Relaxed structures: W2S3Te

The amount of Se in a sheet of W2S3Te was varied, by putting it in place of one S atom (site 2 of 3) in cells of 48, 24 and 12 atoms. In each cell the atoms and the in-plane lattice relaxed.

A sheet of W2S3Te, relaxed in HSE06 (our DFT code):
6
Lattice="5.5846 0 0 0 3.2469 0 0 0 16.5597" pbc="T T F"
Te 1.222 1.623 6.549
S 4.016 0 6.954
W 2.185 0 8.479
W 4.916 1.623 8.476
S 4.025 0 10.03
S 1.22 1.623 9.967

A sheet of W2S3Te, relaxed in WC (GPAW):
6
Lattice="5.569 0 0 0 3.2388 0 0 0 16.5597" pbc="T T F"
Te 1.219 1.619 6.537
S 4.004 0 6.941
W 2.179 0 8.483
W 4.902 1.619 8.475
S 4.015 0 10.04
S 1.216 1.619 9.978

A sheet of W2S3Te, relaxed in HISS (our DFT code):
6
Lattice="5.5686 0 0 0 3.2363 0 0 0 16.5597" pbc="T T F"
Te 1.219 1.618 6.56
S 4.004 0 6.963
W 2.179 0 8.478
W 4.901 1.618 8.476
S 4.014 0 10.02
S 1.216 1.618 9.958

Se substituting for S (site 2 of 3) in a sheet of W2S3Te, 4.17% Se, relaxed in HSE06 (our DFT code):
48
Lattice="11.1874 6.5012 0 -11.1874 6.5012 0 0 0 16.5597" pbc="T T F"
Te 1.199 1.635 6.549
Te 1.199 11.367 6.549
Te -4.343 4.867 6.551
Te 1.221 4.88 6.557
Te 6.82 4.879 6.561
Te -4.343 8.135 6.551
Te 1.221 8.123 6.557
Te 6.82 8.123 6.561
Se -7.165 6.501 6.777
S -1.571 3.251 6.967
S 4.021 3.267 6.951
S -1.565 6.501 6.965
S 4.021 6.501 6.962
S 9.611 6.501 6.968
S 4.021 9.736 6.951
S -1.571 9.752 6.967
W -0.675 1.626 8.488
W -3.401 3.249 8.49
W 2.189 3.25 8.478
W -6.253 4.856 8.461
W -0.669 4.876 8.487
W 4.922 4.878 8.483
W -9.022 6.501 8.465
W -3.401 6.501 8.483
W 2.19 6.501 8.487
W 7.782 6.501 8.492
W -6.253 8.147 8.461
W -0.669 8.127 8.487
W 4.922 8.124 8.483
W -3.401 9.753 8.49
W 2.189 9.753 8.478
W -0.675 11.377 8.488
S 1.225 1.623 9.966
S 4.032 3.247 10.027
S -1.561 3.252 10.042
S -4.375 4.877 9.966
S 1.226 4.872 9.972
S 6.813 4.875 9.976
S -7.156 6.501 9.979
S -1.562 6.501 10.038
S 4.031 6.501 10.037
S 9.624 6.501 10.042
S -4.375 8.125 9.966
S 1.226 8.13 9.972
S 6.813 8.127 9.976
S -1.561 9.75 10.042
S 4.032 9.755 10.027
S 1.225 11.38 9.966

Se substituting for S (site 2 of 3) in a sheet of W2S3Te, 4.17% Se, relaxed in PBEsol (our DFT code):
48
Lattice="11.1312 6.4722 0 -11.1312 6.4722 0 0 0 16.5597" pbc="T T F"
Te 1.193 1.628 6.536
Te -4.321 4.846 6.537
Te 1.215 4.858 6.544
Te 6.787 4.857 6.548
Te -4.321 8.099 6.537
Te 1.215 8.086 6.544
Te 6.787 8.087 6.548
Te 1.193 11.317 6.536
Se -7.13 6.472 6.764
S 4.001 3.251 6.941
S 4.001 9.693 6.941
S -1.564 3.236 6.957
S -1.557 6.472 6.954
S 4.001 6.472 6.951
S 9.562 6.472 6.958
S -1.564 9.709 6.957
W -0.672 1.618 8.488
W -3.386 3.234 8.495
W 2.178 3.235 8.482
W -6.221 4.834 8.461
W -0.665 4.854 8.487
W 4.898 4.856 8.482
W -8.977 6.472 8.47
W -3.384 6.472 8.487
W 2.178 6.472 8.491
W 7.742 6.472 8.496
W -6.221 8.11 8.461
W -0.665 8.091 8.487
W 4.898 8.088 8.482
W -3.386 9.71 8.495
W 2.178 9.71 8.482
W -0.672 11.326 8.488
S 1.218 1.615 9.976
S 4.013 3.232 10.036
S -4.353 4.856 9.977
S 1.22 4.85 9.982
S 6.778 4.853 9.986
S -7.119 6.472 9.988
S -1.554 6.472 10.047
S 4.012 6.472 10.046
S -4.353 8.089 9.977
S 1.22 8.094 9.982
S 6.778 8.091 9.986
S 4.013 9.712 10.036
S 1.218 11.329 9.976
S -1.553 3.238 10.051
S 9.575 6.472 10.052
S -1.553 9.707 10.051

Se substituting for S (site 2 of 3) in a sheet of W2S3Te, 4.17% Se, relaxed in r2SCAN (our DFT code):
48
Lattice="11.28 6.5524 0 -11.28 6.5524 0 0 0 16.5597" pbc="T T F"
Te 1.208 1.648 6.544
Te -4.38 4.905 6.546
Te -4.38 8.2 6.546
Te 1.208 11.456 6.544
Te 1.23 4.918 6.553
Te 6.876 4.918 6.556
Te 1.23 8.186 6.553
Te 6.876 8.187 6.556
Se -7.224 6.552 6.776
S -1.584 3.276 6.969
S 4.055 3.293 6.953
S -1.578 6.552 6.966
S 4.055 6.552 6.964
S 9.691 6.552 6.97
S -1.584 9.829 6.969
S 4.055 9.812 6.953
W -0.683 1.639 8.49
W -3.427 3.275 8.491
W 2.21 3.275 8.479
W -6.306 4.892 8.462
W -0.677 4.914 8.488
W 4.961 4.917 8.484
W -9.095 6.552 8.465
W -3.426 6.552 8.483
W 2.211 6.552 8.488
W 7.849 6.552 8.493
W -6.306 8.212 8.462
W -0.677 8.191 8.488
W 4.961 8.188 8.484
W -3.427 9.83 8.491
W 2.21 9.829 8.479
W -0.683 11.466 8.49
S 1.235 1.636 9.963
S -1.574 3.278 10.046
S 4.066 3.273 10.032
S -4.411 4.916 9.964
S 1.236 4.911 9.969
S 6.87 4.914 9.973
S -7.215 6.552 9.98
S -1.575 6.552 10.043
S 4.064 6.552 10.042
S 9.703 6.552 10.047
S -4.411 8.189 9.964
S 1.236 8.194 9.969
S 6.87 8.191 9.973
S -1.574 9.827 10.046
S 4.066 9.832 10.032
S 1.235 11.469 9.963

Se substituting for S (site 2 of 3) in a sheet of W2S3Te, 4.17% Se, relaxed in r2SCAN+rVV10 (our DFT code):
48
Lattice="11.2302 6.5245 0 -11.2302 6.5245 0 0 0 16.5597" pbc="T T F"
Te 1.203 1.641 6.542
Te -4.36 4.884 6.543
Te -4.36 8.165 6.543
Te 1.203 11.408 6.542
Te 1.225 4.897 6.55
Te 6.846 4.897 6.554
Te 1.225 8.152 6.55
Te 6.846 8.152 6.554
Se -7.193 6.525 6.773
S 4.037 3.279 6.948
S 4.037 9.77 6.948
S -1.577 3.262 6.964
S -1.571 6.525 6.962
S 4.037 6.525 6.959
S 9.648 6.525 6.965
S -1.577 9.787 6.964
W -0.679 1.632 8.489
W -3.413 3.261 8.491
W 2.199 3.261 8.479
W -6.277 4.872 8.461
W -0.673 4.893 8.488
W 4.94 4.896 8.483
W -9.055 6.525 8.465
W -3.412 6.525 8.483
W 2.199 6.525 8.488
W 7.813 6.525 8.493
W -6.277 8.177 8.461
W -0.673 8.156 8.488
W 4.94 8.153 8.483
W -3.413 9.788 8.491
W 2.199 9.788 8.479
W -0.679 11.418 8.489
S 1.229 1.629 9.968
S -1.567 3.264 10.049
S 4.048 3.259 10.034
S -4.391 4.895 9.969
S 1.23 4.89 9.974
S 6.839 4.893 9.978
S -7.183 6.525 9.984
S -1.568 6.525 10.045
S 4.047 6.525 10.044
S 9.661 6.525 10.05
S -4.391 8.154 9.969
S 1.23 8.159 9.974
S 6.839 8.156 9.978
S -1.567 9.785 10.049
S 4.048 9.79 10.034
S 1.229 11.42 9.968

Se substituting for S (site 2 of 3) in a sheet of W2S3Te, 4.17% Se, relaxed in HISS (our DFT code):
48
Lattice="11.1535 6.4804 0 -11.1535 6.4804 0 0 0 16.5597" pbc="T T F"
Te 1.195 1.63 6.56
Te -4.33 4.851 6.561
Te 1.218 4.864 6.568
Te 6.8 4.863 6.572
Te -4.33 8.109 6.561
Te 1.218 8.097 6.568
Te 6.8 8.097 6.572
Te 1.195 11.331 6.56
Se -7.143 6.48 6.788
S -1.566 3.24 6.975
S 4.009 3.256 6.96
S -1.561 6.48 6.973
S 4.009 6.48 6.97
S 9.582 6.48 6.977
S -1.566 9.721 6.975
S 4.009 9.705 6.96
W -0.673 1.621 8.488
W -3.391 3.239 8.488
W 2.182 3.239 8.477
W -6.234 4.84 8.461
W -0.667 4.86 8.487
W 4.908 4.863 8.482
W -8.995 6.48 8.463
W -3.391 6.48 8.481
W 2.183 6.48 8.486
W 7.758 6.48 8.491
W -6.234 8.121 8.461
W -0.667 8.101 8.487
W 4.908 8.098 8.482
W -3.391 9.722 8.488
W 2.182 9.722 8.477
W -0.673 11.34 8.488
S 1.221 1.618 9.957
S -1.557 3.242 10.032
S 4.02 3.237 10.018
S -4.361 4.862 9.958
S 1.222 4.857 9.963
S 6.792 4.859 9.967
S -7.134 6.48 9.97
S -1.558 6.48 10.028
S 4.019 6.48 10.028
S 9.595 6.48 10.033
S -4.361 8.099 9.958
S 1.222 8.104 9.963
S 6.792 8.101 9.967
S -1.557 9.719 10.032
S 4.02 9.724 10.018
S 1.221 11.343 9.957

Se substituting for S (site 2 of 3) in a sheet of W2S3Te, 8.33% Se, relaxed in HSE06 (our DFT code):
24
Lattice="-5.6021 6.5116 0 -5.6021 -6.5116 0 0 0 16.5597" pbc="T T F"
Te -4.398 -4.877 6.561
Te -4.354 -1.633 6.56
Te -4.354 1.633 6.56
Te -4.398 4.877 6.561
Se -7.175 0 6.792
S -7.176 -3.266 6.965
S -1.574 0 6.973
S -7.176 3.266 6.965
W -6.28 -4.884 8.493
W -3.406 -3.26 8.489
W -6.262 -1.647 8.474
W -9.034 0 8.477
W -3.407 0 8.491
W -6.262 1.647 8.474
W -3.406 3.26 8.489
W -6.28 4.884 8.493
S -4.378 -4.887 9.973
S -7.165 -3.251 10.039
S -4.377 -1.632 9.972
S -7.166 0 9.991
S -1.568 0 10.046
S -4.377 1.632 9.972
S -7.165 3.251 10.039
S -4.378 4.887 9.973

Se substituting for S (site 2 of 3) in a sheet of W2S3Te, 8.33% Se, relaxed in PBEsol (our DFT code):
24
Lattice="-5.5737 6.4826 0 -5.5737 -6.4826 0 0 0 16.5597" pbc="T T F"
Te -4.375 -4.855 6.547
Te -4.331 -1.625 6.547
Te -4.331 1.625 6.547
Te -4.375 4.855 6.547
Se -7.14 0 6.779
S -7.141 -3.251 6.955
S -1.566 0 6.963
S -7.141 3.251 6.955
W -6.247 -4.863 8.493
W -3.39 -3.246 8.493
W -6.23 -1.639 8.474
W -8.989 0 8.481
W -3.391 0 8.495
W -6.23 1.639 8.474
W -3.39 3.246 8.493
W -6.247 4.863 8.493
S -4.356 -4.865 9.984
S -7.128 -3.236 10.048
S -4.355 -1.624 9.982
S -7.128 0 10
S -4.355 1.624 9.982
S -7.128 3.236 10.048
S -4.356 4.865 9.984
S -1.559 0 10.055

Se substituting for S (site 2 of 3) in a sheet of W2S3Te, 8.33% Se, relaxed in r2SCAN (our DFT code):
24
Lattice="-5.6483 6.5634 0 -5.6483 -6.5634 0 0 0 16.5597" pbc="T T F"
Te -4.435 -4.916 6.556
Te -4.391 -1.646 6.556
Te -4.391 1.646 6.556
Te -4.435 4.916 6.556
Se -7.235 0 6.792
S -7.235 -3.293 6.966
S -1.586 0 6.975
S -7.235 3.293 6.966
W -6.334 -4.923 8.494
W -3.432 -3.286 8.489
W -6.316 -1.661 8.475
W -9.107 0 8.477
W -3.433 0 8.492
W -6.316 1.661 8.475
W -3.432 3.286 8.489
W -6.334 4.923 8.494
S -4.414 -4.925 9.971
S -7.224 -3.277 10.044
S -4.413 -1.645 9.969
S -7.224 0 9.993
S -4.413 1.645 9.969
S -7.224 3.277 10.044
S -4.414 4.925 9.971
S -1.581 0 10.051

Se substituting for S (site 2 of 3) in a sheet of W2S3Te, 8.33% Se, relaxed in r2SCAN+rVV10 (our DFT code):
24
Lattice="-5.6234 6.5351 0 -5.6234 -6.5351 0 0 0 16.5597" pbc="T T F"
Te -4.415 -4.895 6.553
Te -4.371 -1.639 6.553
Te -4.371 1.639 6.553
Te -4.415 4.895 6.553
Se -7.203 0 6.788
S -7.203 -3.278 6.962
S -1.58 0 6.97
S -7.203 3.278 6.962
W -6.304 -4.902 8.493
W -3.418 -3.272 8.489
W -6.287 -1.653 8.474
W -9.067 0 8.477
W -3.419 0 8.492
W -6.287 1.653 8.474
W -3.418 3.272 8.489
W -6.304 4.902 8.493
S -4.395 -4.904 9.976
S -7.192 -3.263 10.046
S -4.393 -1.637 9.974
S -7.192 0 9.996
S -4.393 1.637 9.974
S -7.192 3.263 10.046
S -4.395 4.904 9.976
S -1.574 0 10.053

Se substituting for S (site 2 of 3) in a sheet of W2S3Te, 8.33% Se, relaxed in HISS (our DFT code):
24
Lattice="-5.5872 6.4872 0 -5.5872 -6.4872 0 0 0 16.5597" pbc="T T F"
Te -4.385 -4.859 6.572
Te -4.342 -1.627 6.571
Te -4.342 1.627 6.571
Te -4.385 4.859 6.572
Se -7.156 0 6.802
S -7.157 -3.254 6.973
S -1.57 0 6.981
S -7.157 3.254 6.973
W -6.262 -4.866 8.492
W -3.397 -3.248 8.487
W -6.245 -1.641 8.473
W -9.01 0 8.475
W -3.399 0 8.49
W -6.245 1.641 8.473
W -3.397 3.248 8.487
W -6.262 4.866 8.492
S -4.368 -4.868 9.965
S -7.147 -3.239 10.029
S -4.366 -1.626 9.963
S -7.147 0 9.982
S -1.564 0 10.036
S -4.366 1.626 9.963
S -7.147 3.239 10.029
S -4.368 4.868 9.965

Se substituting for S (site 2 of 3) in a sheet of W2S3Te, 16.7% Se, relaxed in HSE06 (our DFT code):
12
Lattice="5.6243 3.2616 0 -5.6243 3.2616 0 0 0 16.5597" pbc="T T F"
Te 1.232 1.631 6.573
Te 1.232 4.892 6.573
Se -1.58 3.262 6.811
S 4.044 3.262 6.973
W -0.668 1.614 8.49
W -3.439 3.262 8.494
W 2.205 3.262 8.493
W -0.668 4.909 8.49
S 1.229 1.632 9.978
S -1.571 3.262 10.009
S 4.052 3.262 10.045
S 1.229 4.891 9.978

Se substituting for S (site 2 of 3) in a sheet of W2S3Te, 16.7% Se, relaxed in PBEsol (our DFT code):
12
Lattice="5.5959 3.2465 0 -5.5959 3.2465 0 0 0 16.5597" pbc="T T F"
Te 1.226 1.624 6.56
Te 1.226 4.869 6.56
Se -1.573 3.246 6.798
S 4.023 3.246 6.963
W -0.664 1.606 8.491
W -3.422 3.246 8.5
W 2.194 3.246 8.497
W -0.664 4.887 8.491
S 1.222 1.625 9.989
S -1.562 3.246 10.018
S 1.222 4.868 9.989
S 4.032 3.246 10.055

Se substituting for S (site 2 of 3) in a sheet of W2S3Te, 16.7% Se, relaxed in r2SCAN (our DFT code):
12
Lattice="5.6705 3.2875 0 -5.6705 3.2875 0 0 0 16.5597" pbc="T T F"
Te 1.241 1.644 6.569
Te 1.241 4.931 6.569
Se -1.593 3.287 6.811
S 4.077 3.287 6.975
W -0.675 1.625 8.491
W -3.465 3.287 8.495
W 2.226 3.287 8.494
W -0.675 4.95 8.491
S 1.239 1.645 9.976
S -1.584 3.287 10.011
S 1.239 4.93 9.976
S 4.085 3.287 10.051

Se substituting for S (site 2 of 3) in a sheet of W2S3Te, 16.7% Se, relaxed in WC (GPAW):
12
Lattice="5.6086 3.2532 0 -5.6086 3.2532 0 0 0 16.5597" pbc="T T F"
Te 1.229 1.627 6.562
Te 1.229 4.879 6.562
Se -1.576 3.253 6.794
S 4.032 3.253 6.96
W -0.666 1.609 8.49
W -3.43 3.253 8.499
W 2.199 3.253 8.497
W -0.666 4.897 8.49
S 1.225 1.628 9.99
S -1.566 3.253 10.019
S 1.225 4.878 9.99
S 4.041 3.253 10.056

Se substituting for S (site 2 of 3) in a sheet of W2S3Te, 16.7% Se, relaxed in r2SCAN+rVV10 (our DFT code):
12
Lattice="5.6454 3.2733 0 -5.6454 3.2733 0 0 0 16.5597" pbc="T T F"
Te 1.236 1.637 6.566
Te 1.236 4.91 6.566
Se -1.586 3.273 6.807
S 4.059 3.273 6.97
W -0.671 1.619 8.491
W -3.451 3.273 8.495
W 2.215 3.273 8.494
W -0.671 4.928 8.491
S 1.233 1.638 9.981
S -1.577 3.273 10.014
S 1.233 4.908 9.981
S 4.067 3.273 10.053

Se substituting for S (site 2 of 3) in a sheet of W2S3Te, 16.7% Se, relaxed in HISS (our DFT code):
12
Lattice="5.6092 3.2524 0 -5.6092 3.2524 0 0 0 16.5597" pbc="T T F"
Te 1.229 1.626 6.585
Te 1.229 4.878 6.585
Se -1.576 3.252 6.822
S 4.033 3.252 6.983
W -0.666 1.61 8.49
W -3.429 3.252 8.492
W 2.199 3.252 8.492
W -0.666 4.895 8.49
S 1.225 1.628 9.968
S -1.567 3.252 10
S 4.041 3.252 10.035
S 1.225 4.877 9.968
